Relaxed structures: InGaSSe

In a sheet of InGaSSe, one Ga atom in 9 was replaced by Mg, Si or Pb. All runs used one cell of 36 atoms, in which the atoms and the in-plane lattice relaxed.

A sheet of InGaSSe, relaxed in r2SCAN:
36
Lattice="11.4404 0 0 -5.7202 9.9076 0 0 0 18.0398" pbc="T T F"
Se 0 2.202 6.532
Se 3.813 2.202 6.532
Se 7.627 2.202 6.532
Se -1.907 5.504 6.532
Se 1.907 5.504 6.532
Se 5.72 5.504 6.532
Se -3.813 8.807 6.532
Se 0 8.807 6.532
Se 3.813 8.807 6.532
In 0 0 7.914
In 3.813 0 7.914
In 7.627 0 7.914
In -1.907 3.303 7.914
In 1.907 3.303 7.914
In 5.72 3.303 7.914
In -3.813 6.605 7.914
In 0 6.605 7.914
In 3.813 6.605 7.914
Ga 0 0 10.534
Ga 3.813 0 10.534
Ga 7.627 0 10.534
Ga -1.907 3.303 10.534
Ga 1.907 3.303 10.534
Ga 5.72 3.303 10.534
Ga -3.813 6.605 10.534
Ga 0 6.605 10.534
Ga 3.813 6.605 10.534
S 1.907 1.101 11.51
S 5.72 1.101 11.51
S 9.534 1.101 11.51
S 0 4.403 11.51
S 3.813 4.403 11.51
S 7.627 4.403 11.51
S -1.907 7.706 11.51
S 1.907 7.706 11.51
S 5.72 7.706 11.51

A sheet of InGaSSe, relaxed in PBEsol:
36
Lattice="11.345 0 0 -5.6725 9.825 0 0 0 18.0398" pbc="T T F"
Se 0 2.183 6.522
Se 3.782 2.183 6.522
Se 7.563 2.183 6.522
Se -1.891 5.458 6.522
Se 1.891 5.458 6.522
Se 5.672 5.458 6.522
Se -3.782 8.733 6.522
Se 0 8.733 6.522
Se 3.782 8.733 6.522
In 0 0 7.921
In 3.782 0 7.921
In 7.563 0 7.921
In -1.891 3.275 7.921
In 1.891 3.275 7.921
In 5.673 3.275 7.921
In -3.782 6.55 7.921
In 0 6.55 7.921
In 3.782 6.55 7.921
Ga 0 0 10.526
Ga 3.782 0 10.526
Ga 7.563 0 10.526
Ga -1.891 3.275 10.526
Ga 1.891 3.275 10.526
Ga 5.673 3.275 10.526
Ga -3.782 6.55 10.526
Ga 0 6.55 10.526
Ga 3.782 6.55 10.526
S 1.891 1.092 11.52
S 5.673 1.092 11.52
S 9.454 1.092 11.52
S 0 4.367 11.52
S 3.782 4.367 11.52
S 7.563 4.367 11.52
S -1.891 7.642 11.52
S 1.891 7.642 11.52
S 5.672 7.642 11.52

A sheet of InGaSSe, relaxed in r2SCAN+rVV10:
36
Lattice="11.371 0 0 -5.6855 9.8476 0 0 0 18.0398" pbc="T T F"
Se 0 2.188 6.526
Se 3.79 2.188 6.526
Se 7.581 2.188 6.526
Se -1.895 5.471 6.526
Se 1.895 5.471 6.526
Se 5.685 5.471 6.526
Se -3.79 8.753 6.526
Se 0 8.753 6.526
Se 3.79 8.753 6.526
In 0 0 7.918
In 3.79 0 7.918
In 7.581 0 7.918
In -1.895 3.283 7.918
In 1.895 3.283 7.918
In 5.685 3.283 7.918
In -3.79 6.565 7.918
In 0 6.565 7.918
In 3.79 6.565 7.918
Ga 0 0 10.53
Ga 3.79 0 10.53
Ga 7.581 0 10.53
Ga -1.895 3.283 10.53
Ga 1.895 3.283 10.53
Ga 5.685 3.283 10.53
Ga -3.79 6.565 10.53
Ga 0 6.565 10.53
Ga 3.79 6.565 10.53
S 1.895 1.094 11.515
S 5.685 1.094 11.515
S 9.476 1.094 11.515
S 0 4.377 11.515
S 3.79 4.377 11.515
S 7.581 4.377 11.515
S -1.895 7.659 11.515
S 1.895 7.659 11.515
S 5.685 7.659 11.515

A sheet of InGaSSe, relaxed in HSE06:
36
Lattice="11.4553 0 0 -5.7277 9.9206 0 0 0 18.0398" pbc="T T F"
Se 0 2.205 6.536
Se 3.818 2.205 6.536
Se 7.637 2.205 6.536
Se -1.909 5.511 6.536
Se 1.909 5.511 6.536
Se 5.728 5.511 6.536
Se -3.818 8.818 6.536
Se 0 8.818 6.536
Se 3.818 8.818 6.536
In 0 0 7.908
In 3.818 0 7.908
In 7.637 0 7.908
In -1.909 3.307 7.908
In 1.909 3.307 7.908
In 5.728 3.307 7.908
In -3.818 6.614 7.908
In 0 6.614 7.908
In 3.818 6.614 7.908
Ga 0 0 10.537
Ga 3.818 0 10.537
Ga 7.637 0 10.537
Ga -1.909 3.307 10.537
Ga 1.909 3.307 10.537
Ga 5.728 3.307 10.537
Ga -3.818 6.614 10.537
Ga 0 6.614 10.537
Ga 3.818 6.614 10.537
S 1.909 1.102 11.508
S 5.728 1.102 11.508
S 9.546 1.102 11.508
S 0 4.409 11.508
S 3.818 4.409 11.508
S 7.637 4.409 11.508
S -1.909 7.716 11.508
S 1.909 7.716 11.508
S 5.728 7.716 11.508

A sheet of InGaSSe, relaxed in HSE03:
36
Lattice="11.4742 0 0 -5.7371 9.937 0 0 0 18.0398" pbc="T T F"
Se 0 2.208 6.535
Se 3.825 2.208 6.535
Se 7.649 2.208 6.535
Se -1.912 5.521 6.535
Se 1.912 5.521 6.535
Se 5.737 5.521 6.535
Se -3.825 8.833 6.535
Se 0 8.833 6.535
Se 3.825 8.833 6.535
In 0 0 7.907
In 3.825 0 7.907
In 7.649 0 7.907
In -1.912 3.312 7.907
In 1.912 3.312 7.907
In 5.737 3.312 7.907
In -3.825 6.625 7.907
In 0 6.625 7.907
In 3.825 6.625 7.907
Ga 0 0 10.538
Ga 3.825 0 10.538
Ga 7.649 0 10.538
Ga -1.912 3.312 10.538
Ga 1.912 3.312 10.538
Ga 5.737 3.312 10.538
Ga -3.825 6.625 10.538
Ga 0 6.625 10.538
Ga 3.825 6.625 10.538
S 1.912 1.104 11.509
S 5.737 1.104 11.509
S 9.562 1.104 11.509
S 0 4.416 11.509
S 3.825 4.416 11.509
S 7.649 4.416 11.509
S -1.912 7.729 11.509
S 1.912 7.729 11.509
S 5.737 7.729 11.509

Mg substituting for Ga in a sheet of InGaSSe, 1 in 9, spin-polarized, relaxed in r2SCAN:
36
Lattice="11.5266 0 0 -5.7633 9.9823 0 0 0 18.0398" pbc="T T F"
Se 3.843 2.219 6.53
Se 7.684 2.219 6.53
Se -1.919 5.547 6.496
Se 1.919 5.547 6.496
Se 5.763 5.545 6.53
Se 0 8.871 6.496
Se 0 2.252 6.567
Se -3.813 8.856 6.567
Se 3.813 8.856 6.567
In 0 0 7.845
In 3.881 0.007 7.909
In 7.646 0.007 7.909
In 5.763 3.327 7.901
In 1.947 3.357 7.909
In 9.58 3.357 7.909
In 3.829 6.618 7.909
In 7.697 6.618 7.909
In 0 6.655 7.875
Ga 3.883 0.02 10.522
Ga 7.644 0.02 10.522
Ga 5.763 3.327 10.532
Ga 1.959 3.353 10.522
Ga 9.568 3.353 10.522
Ga 3.839 6.61 10.522
Ga 7.687 6.61 10.522
Ga 0 6.655 10.502
Mg 0 0 11.015
S 5.763 1.113 11.505
S 2.074 1.198 11.489
S 9.452 1.198 11.489
S 0 4.438 11.461
S 3.846 4.435 11.505
S 7.681 4.435 11.505
S 5.763 7.587 11.489
S -1.92 7.763 11.461
S 1.92 7.763 11.461

Mg substituting for Ga in a sheet of InGaSSe, 1 in 9, spin-polarized, relaxed in PBEsol:
36
Lattice="11.4374 0 0 -5.7187 9.9051 0 0 0 18.0398" pbc="T T F"
Se 3.814 2.202 6.522
Se 7.623 2.202 6.522
Se -1.903 5.504 6.476
Se 1.903 5.504 6.476
Se 5.719 5.501 6.522
Se 0 8.801 6.476
Se 0 2.232 6.578
Se -3.786 8.789 6.578
Se 3.786 8.789 6.578
In 0 0 7.888
In 3.861 0.008 7.916
In 7.577 0.008 7.916
In 1.938 3.34 7.916
In 5.719 3.302 7.913
In 9.5 3.34 7.916
In 0 6.603 7.872
In 3.795 6.557 7.916
In 7.642 6.557 7.916
Ga 3.859 0.02 10.515
Ga 7.579 0.02 10.515
Ga 1.947 3.332 10.515
Ga 5.719 3.302 10.531
Ga 9.491 3.332 10.515
Ga 0 6.603 10.487
Ga 3.807 6.553 10.515
Ga 7.631 6.553 10.515
Mg 0 0 10.951
S 5.719 1.106 11.523
S 2.064 1.191 11.494
S 9.374 1.191 11.494
S 0 4.405 11.466
S 3.817 4.4 11.523
S 7.62 4.4 11.523
S 5.719 7.522 11.494
S -1.904 7.703 11.466
S 1.904 7.703 11.466

Mg substituting for Ga in a sheet of InGaSSe, 1 in 9, spin-polarized, relaxed in HSE06:
36
Lattice="11.5409 0 0 -5.7705 9.9947 0 0 0 18.0398" pbc="T T F"
Se 3.847 2.221 6.534
Se 7.694 2.221 6.534
Se -1.922 5.553 6.507
Se 1.922 5.553 6.507
Se 5.77 5.553 6.534
Se 0 8.883 6.507
Se 0 2.267 6.556
Se -3.807 8.861 6.556
Se 3.807 8.861 6.556
In 0 0 7.795
In 3.882 0.009 7.906
In 7.659 0.009 7.906
In 5.77 3.332 7.895
In 1.948 3.358 7.906
In 9.592 3.358 7.906
In 3.837 6.628 7.906
In 7.704 6.628 7.906
In 0 6.663 7.873
Ga 3.883 0.021 10.529
Ga 7.658 0.021 10.529
Ga 5.77 3.332 10.534
Ga 1.96 3.353 10.529
Ga 9.581 3.353 10.529
Ga 3.847 6.621 10.529
Ga 7.694 6.621 10.529
Ga 0 6.663 10.508
Mg 0 0 11.025
S 5.77 1.115 11.502
S 2.075 1.198 11.497
S 9.466 1.198 11.497
S 0 4.442 11.46
S 3.851 4.44 11.502
S 7.69 4.44 11.502
S 5.77 7.599 11.497
S -1.923 7.774 11.46
S 1.923 7.774 11.46

Mg substituting for Ga in a sheet of InGaSSe, 1 in 9, spin-polarized, relaxed in HSE03:
36
Lattice="11.5594 0 0 -5.7797 10.0108 0 0 0 18.0398" pbc="T T F"
Se 3.853 2.225 6.532
Se 7.706 2.225 6.532
Se -1.925 5.562 6.505
Se 1.925 5.562 6.505
Se 5.78 5.562 6.532
Se 0 8.897 6.505
Se 0 2.269 6.556
Se -3.815 8.876 6.556
Se 3.815 8.876 6.556
In 0 0 7.801
In 3.888 0.008 7.904
In 7.671 0.008 7.904
In 5.78 3.337 7.893
In 1.951 3.363 7.904
In 9.608 3.363 7.904
In 3.843 6.639 7.904
In 7.717 6.639 7.904
In 0 6.674 7.871
Ga 3.89 0.02 10.53
Ga 7.67 0.02 10.53
Ga 5.78 3.337 10.535
Ga 1.963 3.358 10.53
Ga 9.597 3.358 10.53
Ga 3.853 6.632 10.53
Ga 7.707 6.632 10.53
Ga 0 6.674 10.509
Mg 0 0 11.026
S 5.78 1.117 11.503
S 2.077 1.199 11.496
S 9.482 1.199 11.496
S 0 4.449 11.461
S 3.857 4.447 11.503
S 7.702 4.447 11.503
S 5.78 7.612 11.496
S -1.926 7.786 11.461
S 1.926 7.786 11.461

Si substituting for Ga in a sheet of InGaSSe, 1 in 9, spin-polarized, relaxed in r2SCAN:
36
Lattice="11.5151 0 0 -5.7575 9.9723 0 0 0 18.0398" pbc="T T F"
Se -1.915 5.543 6.508
Se 1.915 5.543 6.508
Se 0 8.859 6.508
Se 0 2.193 6.592
Se 3.841 2.218 6.552
Se 7.674 2.218 6.552
Se 5.758 5.537 6.552
Se -3.858 8.876 6.592
Se 3.858 8.876 6.592
In -1.928 3.345 7.909
In 1.928 3.345 7.909
In 5.758 3.324 7.93
In -3.825 6.63 7.909
In 0 6.648 7.892
In 3.825 6.63 7.909
In -1.896 9.97 7.909
In 1.896 9.97 7.909
In 0 0 7.979
Ga -1.906 3.37 10.532
Ga 1.906 3.37 10.532
Ga -3.792 6.637 10.532
Ga 0 6.648 10.52
Ga 3.792 6.637 10.532
Ga -1.886 9.938 10.532
Ga 1.886 9.938 10.532
Si 0 0 10.593
Ga 5.758 3.324 10.552
S 1.788 1.033 11.423
S 9.727 1.033 11.423
S 5.758 7.907 11.423
S 5.758 1.105 11.516
S 3.835 4.434 11.516
S 7.68 4.434 11.516
S 0 4.456 11.506
S -1.899 7.744 11.506
S 1.899 7.744 11.506

Si substituting for Ga in a sheet of InGaSSe, 1 in 9, spin-polarized, relaxed in PBEsol:
36
Lattice="11.4178 0 0 -5.7089 9.8881 0 0 0 18.0398" pbc="T T F"
Se 3.81 2.199 6.541
Se 7.608 2.199 6.541
Se -1.897 5.497 6.498
Se 1.897 5.497 6.498
Se 5.709 5.489 6.541
Se 0 8.783 6.498
Se 0 2.178 6.582
Se -3.823 8.799 6.582
Se 3.823 8.799 6.582
In -1.914 3.319 7.918
In 1.914 3.319 7.918
In 5.709 3.296 7.939
In -3.792 6.571 7.918
In 0 6.592 7.903
In 3.792 6.571 7.918
In -1.877 9.887 7.918
In 1.877 9.887 7.918
In 0 0 7.977
Ga -1.891 3.341 10.526
Ga 1.891 3.341 10.526
Ga 5.709 3.296 10.547
Ga -3.761 6.58 10.526
Ga 0 6.592 10.515
Ga 3.761 6.58 10.526
Ga -1.87 9.855 10.526
Ga 1.87 9.855 10.526
Si 0 0 10.574
S 1.778 1.026 11.429
S 9.64 1.026 11.429
S 5.709 7.835 11.429
S 5.709 1.097 11.527
S 0 4.418 11.518
S 3.805 4.395 11.527
S 7.613 4.395 11.527
S -1.882 7.679 11.518
S 1.882 7.679 11.518

Si substituting for Ga in a sheet of InGaSSe, 1 in 9, spin-polarized, relaxed in HSE06:
36
Lattice="11.5302 0 0 -5.7651 9.9855 0 0 0 18.0398" pbc="T T F"
Se -1.917 5.55 6.515
Se 1.917 5.55 6.515
Se 0 8.87 6.515
Se 0 2.198 6.593
Se 3.847 2.221 6.559
Se 7.684 2.221 6.559
Se 5.765 5.544 6.559
Se -3.862 8.887 6.593
Se 3.862 8.887 6.593
In -1.93 3.349 7.905
In 1.93 3.349 7.905
In 5.765 3.328 7.928
In -3.829 6.64 7.905
In 3.829 6.64 7.905
In 0 6.657 7.889
In -1.9 9.982 7.905
In 1.9 9.982 7.905
In 0 0 7.966
Ga -1.906 3.374 10.536
Ga 1.906 3.374 10.536
Ga -3.796 6.648 10.536
Ga 3.796 6.648 10.536
Ga 0 6.657 10.526
Ga -1.89 9.949 10.536
Ga 1.89 9.949 10.536
Si 0 0 10.582
Ga 5.765 3.328 10.559
S 1.783 1.029 11.415
S 9.747 1.029 11.415
S 5.765 7.927 11.415
S 5.765 1.105 11.513
S 3.839 4.44 11.513
S 7.691 4.44 11.513
S 0 4.462 11.508
S -1.901 7.754 11.508
S 1.901 7.754 11.508

Si substituting for Ga in a sheet of InGaSSe, 1 in 9, spin-polarized, relaxed in HSE03:
36
Lattice="11.5503 0 0 -5.7751 10.0029 0 0 0 18.0398" pbc="T T F"
Se -1.92 5.56 6.514
Se 1.92 5.56 6.514
Se 0 8.886 6.514
Se 0 2.201 6.592
Se 3.854 2.225 6.558
Se 7.697 2.225 6.558
Se 5.775 5.553 6.558
Se -3.869 8.902 6.592
Se 3.869 8.902 6.592
In 5.775 3.334 7.927
In -1.933 3.355 7.903
In 1.933 3.355 7.903
In -3.836 6.652 7.903
In 0 6.669 7.889
In 3.836 6.652 7.903
In -1.904 9.999 7.903
In 1.904 9.999 7.903
In 0 0 7.965
Ga -1.908 3.38 10.538
Ga 1.908 3.38 10.538
Ga -3.802 6.66 10.538
Ga 0 6.669 10.528
Ga 3.802 6.66 10.538
Ga -1.894 9.965 10.538
Ga 1.894 9.965 10.538
Si 0 0 10.582
Ga 5.775 3.334 10.561
S 1.783 1.03 11.416
S 9.767 1.03 11.416
S 5.775 7.943 11.416
S 5.775 1.106 11.513
S 3.846 4.448 11.513
S 7.705 4.448 11.513
S 0 4.471 11.509
S -1.903 7.767 11.509
S 1.903 7.767 11.509

Pb substituting for Ga in a sheet of InGaSSe, 1 in 9, spin-polarized, relaxed in r2SCAN:
36
Lattice="11.5761 0 0 -5.788 10.0252 0 0 0 18.0398" pbc="T T F"
Se 0 2.333 6.441
Se -3.768 8.859 6.441
Se 3.768 8.859 6.441
Se 3.851 2.223 6.543
Se 7.725 2.223 6.543
Se 5.788 5.578 6.543
Se -1.933 5.567 6.587
Se 1.933 5.567 6.587
Se 0 8.916 6.587
In 0 0 7.556
In 3.843 0.005 7.921
In 7.733 0.005 7.921
In 1.926 3.326 7.921
In 5.788 3.342 7.885
In 9.65 3.326 7.921
In 0 6.683 7.936
In 3.871 6.694 7.921
In 7.705 6.694 7.921
Ga 3.881 0.035 10.545
Ga 7.695 0.035 10.545
Ga 1.971 3.344 10.545
Ga 5.788 3.342 10.506
Ga 9.605 3.344 10.545
Ga 3.878 6.646 10.545
Ga 7.698 6.646 10.545
Ga 0 6.683 10.548
Pb 0 0 10.65
S 5.788 1.113 11.464
S 0 4.441 11.475
S 3.858 4.456 11.464
S 7.718 4.456 11.464
S -1.942 7.805 11.475
S 1.942 7.805 11.475
S 2.218 1.281 11.665
S 9.358 1.281 11.665
S 5.788 7.464 11.665

Pb substituting for Ga in a sheet of InGaSSe, 1 in 9, spin-polarized, relaxed in PBEsol:
36
Lattice="11.4771 0 0 -5.7386 9.9395 0 0 0 18.0398" pbc="T T F"
Se 0 2.309 6.438
Se -3.739 8.785 6.438
Se 3.739 8.785 6.438
Se 3.818 2.204 6.532
Se 7.659 2.204 6.532
Se 5.739 5.531 6.532
Se -1.918 5.519 6.576
Se 1.918 5.519 6.576
Se 0 8.841 6.576
In 0 0 7.606
In 3.808 0.006 7.926
In 7.67 0.006 7.926
In 1.909 3.295 7.926
In 5.739 3.313 7.893
In 9.568 3.295 7.926
In 0 6.626 7.938
In 3.84 6.639 7.926
In 7.637 6.639 7.926
Ga 3.85 0.029 10.534
Ga 7.627 0.029 10.534
Ga 1.95 3.32 10.534
Ga 5.739 3.313 10.5
Ga 9.527 3.32 10.534
Ga 0 6.626 10.538
Ga 3.839 6.591 10.534
Ga 7.639 6.591 10.534
Pb 0 0 10.643
S 5.739 1.106 11.479
S 0 4.404 11.486
S 3.827 4.417 11.479
S 7.65 4.417 11.479
S -1.925 7.738 11.486
S 1.925 7.738 11.486
S 2.185 1.262 11.664
S 9.292 1.262 11.664
S 5.739 7.416 11.664

Pb substituting for Ga in a sheet of InGaSSe, 1 in 9, spin-polarized, relaxed in r2SCAN+rVV10:
36
Lattice="11.5007 0 0 -5.7503 9.9599 0 0 0 18.0398" pbc="T T F"
Se 0 2.323 6.423
Se -3.738 8.798 6.423
Se 3.738 8.798 6.423
Se 3.825 2.208 6.539
Se 7.675 2.208 6.539
Se 5.75 5.543 6.539
Se -1.921 5.531 6.59
Se 1.921 5.531 6.59
Se 0 8.859 6.59
In 0 0 7.544
In 3.811 0.004 7.926
In 7.69 0.004 7.926
In 1.909 3.298 7.926
In 5.75 3.32 7.891
In 9.591 3.298 7.926
In 0 6.64 7.947
In 3.849 6.657 7.926
In 7.652 6.657 7.926
Ga 3.85 0.032 10.543
Ga 7.65 0.032 10.543
Ga 1.953 3.318 10.543
Ga 5.75 3.32 10.502
Ga 9.547 3.318 10.543
Ga 3.853 6.609 10.543
Ga 7.647 6.609 10.543
Pb 0 0 10.625
Ga 0 6.64 10.55
S 5.75 1.105 11.465
S 0 4.411 11.485
S 3.832 4.428 11.465
S 7.669 4.428 11.465
S -1.93 7.754 11.485
S 1.93 7.754 11.485
S 2.196 1.268 11.674
S 9.304 1.268 11.674
S 5.75 7.424 11.674

Pb substituting for Ga in a sheet of InGaSSe, 1 in 9, spin-polarized, relaxed in HSE06:
36
Lattice="11.593 0 0 -5.7965 10.0398 0 0 0 18.0398" pbc="T T F"
Se 3.858 2.227 6.545
Se 7.735 2.227 6.545
Se 0 2.336 6.455
Se 5.796 5.586 6.545
Se -3.773 8.872 6.455
Se 3.773 8.872 6.455
Se -1.937 5.575 6.586
Se 1.937 5.575 6.586
Se 0 8.929 6.586
In 0 0 7.553
In 3.855 0.008 7.916
In 7.738 0.008 7.916
In 1.935 3.334 7.916
In 5.797 3.347 7.88
In 9.658 3.334 7.916
In 0 6.693 7.924
In 3.876 6.697 7.916
In 7.717 6.697 7.916
Ga 3.89 0.038 10.549
Ga 7.703 0.038 10.549
Ga 5.797 3.347 10.513
Ga 1.978 3.35 10.549
Ga 9.615 3.35 10.549
Ga 0 6.693 10.546
Ga 3.884 6.651 10.549
Ga 7.709 6.651 10.549
Pb 0 0 10.66
S 5.796 1.118 11.469
S 0 4.448 11.467
S 3.866 4.461 11.469
S 7.727 4.461 11.469
S -1.944 7.816 11.467
S 1.944 7.816 11.467
S 2.218 1.281 11.658
S 9.375 1.281 11.658
S 5.796 7.478 11.658

Pb substituting for Ga in a sheet of InGaSSe, 1 in 9, spin-polarized, relaxed in HSE03:
36
Lattice="11.6127 0 0 -5.8064 10.0569 0 0 0 18.0398" pbc="T T F"
Se 3.864 2.231 6.544
Se 7.749 2.231 6.544
Se 0 2.34 6.454
Se 5.806 5.595 6.544
Se -3.78 8.887 6.454
Se 3.78 8.887 6.454
Se -1.94 5.585 6.584
Se 1.94 5.585 6.584
Se 0 8.945 6.584
In 0 0 7.554
In 3.861 0.008 7.915
In 7.751 0.008 7.915
In 1.938 3.34 7.915
In 9.675 3.34 7.915
In 5.806 3.352 7.878
In 0 6.705 7.923
In 3.883 6.709 7.915
In 7.73 6.709 7.915
Ga 5.806 3.352 10.513
Ga 0 6.705 10.548
Ga 3.898 0.038 10.55
Ga 7.715 0.038 10.55
Ga 1.982 3.356 10.55
Ga 9.631 3.356 10.55
Ga 3.89 6.663 10.55
Ga 7.722 6.663 10.55
Pb 0 0 10.663
S 5.806 1.12 11.469
S 0 4.456 11.467
S 3.873 4.469 11.469
S 7.74 4.469 11.469
S -1.948 7.829 11.467
S 1.948 7.829 11.467
S 2.222 1.283 11.658
S 9.391 1.283 11.658
S 5.806 7.491 11.658
